Relaxed structures: Ag2Se

Films of Ag2Se with (010) faces were cut to different thicknesses. Each has the bulk's composition, and bare surfaces. The in-plane lattice was held at the bulk's, and all atoms relaxed.

The (010) surface of Ag2Se (Cmcm), 3.9 Å film, relaxed in PBEsol (VASP):
6
Lattice="4.6044 0 0 0 7.2718 0 0 0 16.4392" pbc="T T F"
Se 1.151 1.818 6.544
Ag 3.453 1.818 7.551
Ag 1.151 0 8.22
Ag 1.151 3.636 8.22
Ag 3.453 5.454 8.889
Se 1.151 5.454 9.895

The (010) surface of Ag2Se (Cmcm), 7.8 Å film, relaxed in PBEsol (VASP):
12
Lattice="4.6044 0 0 0 7.2718 0 0 0 20.318" pbc="T T F"
Se 1.151 1.818 6.487
Ag 3.453 1.818 7.667
Ag 1.151 0.047 8.213
Ag 1.151 3.589 8.213
Ag 3.453 5.454 8.851
Se 1.151 5.454 9.864
Se 3.453 1.818 10.454
Ag 1.151 1.818 11.467
Ag 3.453 3.682 12.105
Ag 3.453 7.225 12.105
Ag 1.151 5.454 12.651
Se 3.453 5.454 13.831

The (010) surface of Ag2Se (Cmcm), 11.6 Å film, relaxed in PBEsol (VASP):
18
Lattice="4.6044 0 0 0 7.2718 0 0 0 24.1969" pbc="T T F"
Se 1.151 1.818 6.47
Ag 3.453 1.818 7.638
Ag 1.151 0.069 8.227
Ag 1.151 3.567 8.227
Ag 3.453 5.454 8.854
Se 1.151 5.454 9.86
Se 3.453 1.818 10.398
Ag 1.151 1.818 11.615
Ag 3.453 0 12.098
Ag 3.453 3.636 12.098
Ag 1.151 5.454 12.582
Se 3.453 5.454 13.799
Se 1.151 1.818 14.337
Ag 3.453 1.818 15.343
Ag 1.151 3.705 15.97
Ag 1.151 7.203 15.97
Ag 3.453 5.454 16.559
Se 1.151 5.454 17.727

The (010) surface of Ag2Se (Cmcm), 15.5 Å film, relaxed in PBEsol (VASP):
24
Lattice="4.6044 0 0 0 7.2718 0 0 0 28.0757" pbc="T T F"
Se 1.151 1.818 6.467
Ag 3.453 1.818 7.626
Ag 1.151 0.077 8.235
Ag 1.151 3.559 8.235
Ag 3.453 5.454 8.855
Se 1.151 5.454 9.86
Se 3.453 1.818 10.381
Ag 1.151 1.818 11.584
Ag 3.453 0.031 12.123
Ag 3.453 3.605 12.123
Ag 1.151 5.454 12.569
Se 3.453 5.454 13.794
Se 1.151 1.818 14.281
Ag 3.453 1.818 15.507
Ag 1.151 3.667 15.953
Ag 1.151 7.241 15.953
Ag 3.453 5.454 16.491
Se 1.151 5.454 17.695
Se 3.453 1.818 18.215
Ag 1.151 1.818 19.22
Ag 3.453 3.713 19.84
Ag 3.453 7.195 19.84
Ag 1.151 5.454 20.449
Se 3.453 5.454 21.608
